Relaxed structures: CdGa2S4

The amount of Sb in CdGa2S4 was varied, by putting it in place of one Cd atom in cells of 56 and 28 atoms. In each cell the atoms and the lattice relaxed.

CdGa2S4 (Fd-3m), relaxed in r2SCAN (VASP):
{"group": "Fd-3m", "origin": 2, "cell": {"a": 10.421}, "sites": [["Cd", "8a", 0.125, 0.125, 0.125], ["Ga", "16d", 0, 0, 0.5], ["S", "32e", 0.0135, 0.0135, 0.7365]]}

Sb substituting for Cd in CdGa2S4 (Fd-3m), 12.5% Sb, relaxed in r2SCAN (VASP):
{"group": "P-43m", "cell": {"a": 10.466}, "sites": [["Cd", "3d", 0, 0, 0.5], ["Cd", "4e", 0.249, 0.249, 0.249], ["Ga", "4e", 0.1243, 0.1243, 0.8757], ["Ga", "12i", 0.1185, 0.3728, 0.6272], ["S", "4e", 0.1113, 0.1113, 0.1113], ["S", "4e", 0.3567, 0.3567, 0.6433], ["S", "12i", 0.113, 0.3888, 0.3888], ["S", "12i", 0.1374, 0.1374, 0.639], ["Sb", "1b", 0.5, 0.5, 0.5]]}

Sb substituting for Cd in CdGa2S4 (Fd-3m), 12.5% Sb, relaxed in PBEsol (VASP):
{"group": "P-43m", "cell": {"a": 10.413}, "sites": [["Cd", "3d", 0, 0, 0.5], ["Cd", "4e", 0.249, 0.249, 0.249], ["Ga", "4e", 0.1245, 0.1245, 0.8755], ["Ga", "12i", 0.1184, 0.373, 0.627], ["S", "4e", 0.1115, 0.1115, 0.1115], ["S", "4e", 0.3564, 0.3564, 0.6436], ["S", "12i", 0.1135, 0.3888, 0.3888], ["S", "12i", 0.1374, 0.1374, 0.6387], ["Sb", "1b", 0.5, 0.5, 0.5]]}

Sb substituting for Cd in CdGa2S4 (Fd-3m), 25% Sb, relaxed in r2SCAN (VASP):
{"group": "P-4m2", "cell": {"a": 7.428, "c": 10.519}, "sites": [["Cd", "1b", 0.5, 0.5, 0], ["Cd", "2g", 0, 0.5, 0.752], ["Ga", "4j", 0, 0.2527, 0.1188], ["Ga", "4k", 0.259, 0.5, 0.37], ["S", "4j", 0, 0.2224, 0.8877], ["S", "4j", 0, 0.2854, 0.3564], ["S", "4k", 0.2243, 0.5, 0.1359], ["S", "4k", 0.275, 0.5, 0.6114], ["Sb", "1d", 0, 0, 0.5]]}

Sb substituting for Cd in CdGa2S4 (Fd-3m), 25% Sb, relaxed in PBEsol (VASP):
{"group": "P-4m2", "cell": {"a": 7.39, "c": 10.436}, "sites": [["Cd", "1b", 0.5, 0.5, 0], ["Cd", "2g", 0, 0.5, 0.7523], ["Ga", "4j", 0, 0.2529, 0.119], ["Ga", "4k", 0.2594, 0.5, 0.3703], ["S", "4j", 0, 0.2222, 0.8871], ["S", "4j", 0, 0.2865, 0.3569], ["S", "4k", 0.2246, 0.5, 0.1357], ["S", "4k", 0.2743, 0.5, 0.6113], ["Sb", "1d", 0, 0, 0.5]]}
